Monoclinic Sr2LuBiO6 from first principles

Sr2LuBiO6 was modelled from Ca2LuSbO6 (C2/m) by replacing Ca by Sr, then replacing Sb by Bi.

Method
We optimised the atoms and lattice with plane-wave r2SCAN in VASP, keeping the symmetry. We then ran the hybrid HSE06 (VASP) on the result. For comparison we relaxed it with PBEsol (VASP).

Computing times, on virtual CPUs of a shared AMD EPYC server
Method | k-points | One run
r2SCAN (VASP) | 5×5×5 | 4.2 min on 2 CPUs
PBEsol (VASP) | 5×5×5 | 3.5 min on 1 CPU
revTPSS (VASP) | 5×5×5 | 11 min on 2 CPUs
HSEsol (VASP) | 3×3×3 | 4.5 min on 16 CPUs
HSE06 (VASP) | 3×3×3 | 4.3 min on 16 CPUs
HSE06+BSE (VASP) | 5×5×5 | 25 min on 16 CPUs
One run is the wall time to compute the 10-atom cell from scratch, at fixed geometry with those k-points, plus any analysis of its bands, orbitals and charges, which differs between methods. The time of a method with +BSE in its name includes its semilocal bands and screening, but not the run whose gap it borrows.

Spin-orbit coupling is left out of the properties listed below, though the crystal holds Bi.

Structure
The crystal is monoclinic (C2/m). Its primitive cell in JSON:
{"lattice_angstrom": [[5.101, -2.9609, -0.0351], [5.101, 2.9609, -0.0351], [-3.4001, 0.0, 4.88]], "species": ["O", "O", "O", "O", "O", "O", "Sr", "Sr", "Bi", "Lu"], "fractional": [[0.2563, 0.2563, 0.1635], [0.7437, 0.7437, 0.8365], [0.799, 0.3057, 0.3088], [0.201, 0.6943, 0.6912], [0.6943, 0.201, 0.6912], [0.3057, 0.799, 0.3088], [0.2488, 0.2488, 0.7344], [0.7512, 0.7512, 0.2656], [0.5, 0.5, 0.5], [0.0, 0.0, 0.0]]}

Properties
Property | r2SCAN | HSE06 | PBEsol
Band gap (eV) | 2.35 | 3.50 | 1.79
Formation energy (eV/atom) | −2.697 | n/a | −2.533
Volume per atom (Å³) | 14.67 | n/a | 14.51
Mean static permittivity | n/a | n/a | 26.1

In r2SCAN the gap is indirect; the valence edge is mainly O p and Lu f; the conduction edge is mainly O p and Bi s. In GPAW, PBEsol gives a band gap of 1.94 eV (while in VASP it gives 1.79 eV).

Stability
At 0 K, PBEsol finds no imaginary vibration at the zone centre, though the machine-learned potential MACE-MPA-0 finds it unstable, with imaginary vibration in a supercell of 80 atoms (down to 81i cm⁻¹).